Computed properties of InHfF5 (Imm2)

This crystal was built from InTiF5 (Imm2) by replacing Ti by Hf.

How was it computed?
Our DFT code relaxed the cell in r2SCAN, with our DFT code's soft PAW datasets, plane waves to 500 eV, Gaussian smearing of 0.02 eV. That geometry also served for the hybrid HSE06 (VASP). A copy was also relaxed with PBEsol (our DFT code).

Computing times, on virtual CPUs of a shared AMD EPYC server
Method | k-points | One run
r2SCAN (our DFT code) | 8×8×8 | 1.8 min on 1 CPU
PBEsol (our DFT code) | 8×8×8 | 65 s on 1 CPU
mTASK (VASP) | 8×8×8 | not given
r2SCAN+SOC (our DFT code) | 8×8×8 | 2.8 min on 2 CPUs
HSE06 (VASP) | 4×4×4 | not given
One run is the wall time to compute the 7-atom cell from scratch, at fixed geometry with those k-points, plus any analysis of its bands, orbitals and charges, which differs between methods.

Where are the atoms?
data_InHfF5
_symmetry_space_group_name_H-M 'Imm2'
_symmetry_Int_Tables_number 44
_cell_length_a 7.828
_cell_length_b 9.173
_cell_length_c 4.153
_cell_angle_alpha 90
_cell_angle_beta 90
_cell_angle_gamma 90
loop_
_atom_site_label
_atom_site_fract_x
_atom_site_fract_y
_atom_site_fract_z
F1 0 0.5 0.4996
F2 0.2475 0 0.4537
F3 0 0.2871 0.0524
Hf1 0.5 0 0.4974
In1 0 0 0.0211

Hf has 6 F at 1.97 to 2.09 Å; In has 6 F at 2.64 to 3.05 Å.

What does the calculation predict?
Property | r2SCAN | HSE06 | PBEsol
Band gap (eV) | 4.03 | 4.66 | 3.68
Formation energy (eV/atom) | −3.355 | n/a | −3.109
Volume per atom (Å³) | 21.30 | n/a | 21.16
Mean static permittivity | 11.7 | n/a | n/a
Harmonic-mean electron mass (m_e) | 0.747 | n/a | 0.697
Harmonic-mean hole mass (m_e) | n/a | n/a | 1.12

In r2SCAN the gap is indirect; the valence edge is mainly In s. Local-orbital rev-vdW-DF2 in the program CP2K has no result, as its relaxation didn't settle in 14 steps.

What is known of its stability?
At 0 K, r2SCAN finds no imaginary vibration at the zone centre, though PBEsol finds it unstable, with imaginary vibration at the zone centre (down to 26i cm⁻¹). The machine-learned potential SevenNet-0 relaxes the crystal into a higher symmetry, or very nearly so.